Tetragonal ZrTi2ZnIn2 from first principles

This crystal was derived from Zr3ZnIn2 (P4/mmm) by replacing 66.7% of the Zr by Ti in an ordered pattern.

Method
The geometry is from r2SCAN (500 eV cutoff) under symmetry constraints. Values from the hybrid HSE06, PBEsol and the machine-learned potential PET-OMat-S follow a separate relaxation.

Computing times, on virtual CPUs of a shared AMD EPYC server
Method | k-points | One run
r2SCAN | 7×7×7 | 81 s on 1 CPU
PBEsol | 7×7×7 | 48 s on 1 CPU
r2SCAN+SOC | 7×7×7 | 88 s on 2 CPUs
HSE06 | 7×7×7 | 39 s on 16 CPUs
HSE03 | 7×7×7 | 43 s on 16 CPUs
PET-OMat-S | n/a | under 1 s on 1 CPU
One run is the wall time to compute the 12-atom cell from scratch, at fixed geometry with those k-points, plus any analysis of its bands, orbitals and charges, which differs between methods.

HSE06 tends to make a metal's bands too wide and its moments too large, so a GGA is often nearer to measurement. The density of states is a broadened average over interpolated bands, and can be 20% or more from the value at the Fermi level itself.

Properties
Property | Method and value
Formation energy (eV/atom) | r2SCAN gives −0.277, HSE06 gives −0.233, PBEsol gives −0.251, PET-OMat-S gives −0.207
Volume per atom (Å³) | r2SCAN gives 18.73, HSE06 gives 18.75, PBEsol gives 18.20, PET-OMat-S gives 19.05
Bulk modulus (GPa) | PBEsol gives 110, PET-OMat-S gives 94
Density of states within 0.4 eV of E_F (states/eV per atom) | r2SCAN gives 0.80, HSE06 gives 0.61, PBEsol gives 0.87
Shear modulus (GPa) | PBEsol gives 54, PET-OMat-S gives 43
Debye temperature from elasticity (K) | PBEsol gives 343, PET-OMat-S gives 308

It has no band gap in r2SCAN, and the states at the Fermi level are mainly Ti d and Zr d. It has none in HSE06 or HSE03 either.

Stability
At 0 K, r2SCAN finds no imaginary vibration at the zone centre. Its r2SCAN energy of mixing from Zr3ZnIn2 and Ti3ZnIn2 in the P4/mmm structure is +9 meV/atom.

Structure
The crystal is tetragonal, I4/mmm (No. 139), with a = 4.242 Å, c = 24.981 Å. Its sites are Zn 4d (0, 1/2, 1/4); Ti 2a (0, 0, 0), 2b (0, 0, 1/2), 4e (0, 0, 0.1749); Zr 4e (0, 0, 0.3244); In 8g (0, 1/2, 0.0846).